Relaxed structures: GaAl3P3As

One point defect at a time was put into GaAl3P3As: P vacancy (next to 1 Al and 3 Ga); P vacancy (next to 4 Al). The perfect cell has 32 atoms. Its lattice was held, and the atoms relaxed.

GaAl3P3As (R3m), relaxed in LDA (VASP):
{"group": "R3m", "cell": {"a": 3.876, "c": 37.995}, "sites": [["Al", "3a", 0, 0, 0.502], ["Al", "3a", 0, 0, 0.7482], ["Al", "3a", 0, 0, 0.9992], ["As", "3a", 0, 0, 0.8124], ["Ga", "3a", 0, 0, 0.2506], ["P", "3a", 0, 0, 0.0613], ["P", "3a", 0, 0, 0.3124], ["P", "3a", 0, 0, 0.5639]]}

A neutral P vacancy (next to 1 Al and 3 Ga) in GaAl3P3As (R3m), 32-atom cell, relaxed in LDA (VASP):
{"group": "R3m", "cell": {"a": 7.751, "c": 37.995}, "sites": [["Al", "3a", 0, 0, 0.0147], ["Al", "3a", 0, 0, 0.2481], ["Al", "3a", 0, 0, 0.4987], ["Al", "9b", 0.1668, 0.3336, 0.832], ["Al", "9b", 0.1685, 0.3369, 0.3341], ["Al", "9b", 0.1688, 0.3375, 0.5828], ["As", "3a", 0, 0, 0.3122], ["As", "9b", 0.1747, 0.3493, 0.6478], ["Ga", "3a", 0, 0, 0.7502], ["Ga", "9b", 0.1669, 0.3338, 0.0816], ["P", "3a", 0, 0, 0.5627], ["P", "3a", 0, 0, 0.8119], ["P", "9b", 0.0001, 0.5001, 0.561], ["P", "9b", 0.002, 0.501, 0.8107], ["P", "9b", 0.1677, 0.3355, 0.396]]}

A neutral P vacancy (next to 4 Al) in GaAl3P3As (R3m), 32-atom cell, relaxed in LDA (VASP):
{"group": "R3m", "cell": {"a": 7.751, "c": 37.995}, "sites": [["Al", "3a", 0, 0, 0.0081], ["Al", "3a", 0, 0, 0.501], ["Al", "3a", 0, 0, 0.7479], ["Al", "9b", 0.0081, 0.5041, 0.7457], ["Al", "9b", 0.1669, 0.3339, 0.835], ["Al", "9b", 0.1676, 0.3352, 0.3321], ["As", "3a", 0, 0, 0.8122], ["As", "9b", 0.0028, 0.5014, 0.8106], ["Ga", "3a", 0, 0, 0.2508], ["Ga", "9b", 0.1683, 0.3366, 0.585], ["P", "3a", 0, 0, 0.3124], ["P", "3a", 0, 0, 0.5647], ["P", "9b", 0.1667, 0.3335, 0.8972], ["P", "9b", 0.1669, 0.3339, 0.3941], ["P", "9b", 0.1709, 0.3418, 0.6474]]}
